Monoclinic HfTa2Nb2C5 from first principles

The starting structure is that of TaC (Fm-3m), with 2/5 of the Ta replaced by Nb and 1/5 of the Ta replaced by Hf in one ordered arrangement.

The geometry is from r2SCAN (our DFT code, 500 eV cutoff) under symmetry constraints. Values from PBEsol (our DFT code) and the machine-learned potential MACE-MPA-0 follow a separate relaxation.

Computing times, on virtual CPUs of a shared AMD EPYC server
Method | k-points | One run
r2SCAN (our DFT code) | 8×8×8 | 1.8 min on 1 CPU
r2SCAN (VASP) | 8×8×8 | not given
PBEsol (our DFT code) | 8×8×8 | 54 s on 1 CPU
MGGAC (VASP) | 8×8×8 | not given
r2SCAN+SOC (our DFT code) | 8×8×8 | 2.4 min on 2 CPUs
HSE06 (our DFT code) | 8×8×8 | 2.3 min on 8 CPUs
MACE-MPA-0 | n/a | under 1 s on 1 CPU
One run is the wall time to compute the 10-atom cell from scratch, at fixed geometry with those k-points, plus any analysis of its bands, orbitals and charges, which differs between methods.

The formation energy's elemental references include diamond-cubic C. The density of states is a broadened average over interpolated bands, and can be 20% or more from the value at the Fermi level itself.

The crystal is monoclinic, C2/m (No. 12), with a = 10.062 Å, b = 4.503 Å, c = 7.115 Å, β = 135.0°. Its sites are C 4i (0.0977, 0, 0.293), 4i (0.6995, 0, 0.098), 2d (0, 1/2, 1/2); Nb 4i (0.6005, 0, 0.300); Hf 2c (0, 0, 1/2); Ta 4i (0.2005, 0, 0.101).

Property | Method and value
Formation energy (eV/atom) | r2SCAN gives −0.818, PBEsol gives −0.744, MACE-MPA-0 gives −0.704
Volume per atom (Å³) | r2SCAN gives 11.40, PBEsol gives 11.19, MACE-MPA-0 gives 11.52
Bulk modulus (GPa) | PBEsol gives 316, MACE-MPA-0 gives 339
Density of states at E_F (states/eV per atom) | r2SCAN gives 0.30, PBEsol gives 0.31
Shear modulus (GPa) | PBEsol gives 223, MACE-MPA-0 gives 210
Debye temperature from elasticity (K) | PBEsol gives 644, MACE-MPA-0 gives 629
Highest phonon at Γ (cm⁻¹) | PBEsol gives 650, MACE-MPA-0 gives 643

It has no band gap in r2SCAN, and the states at the Fermi level are mainly Nb d and Ta d. It has none in HSE06 either.

At 0 K, PBEsol finds no imaginary vibration at the zone centre.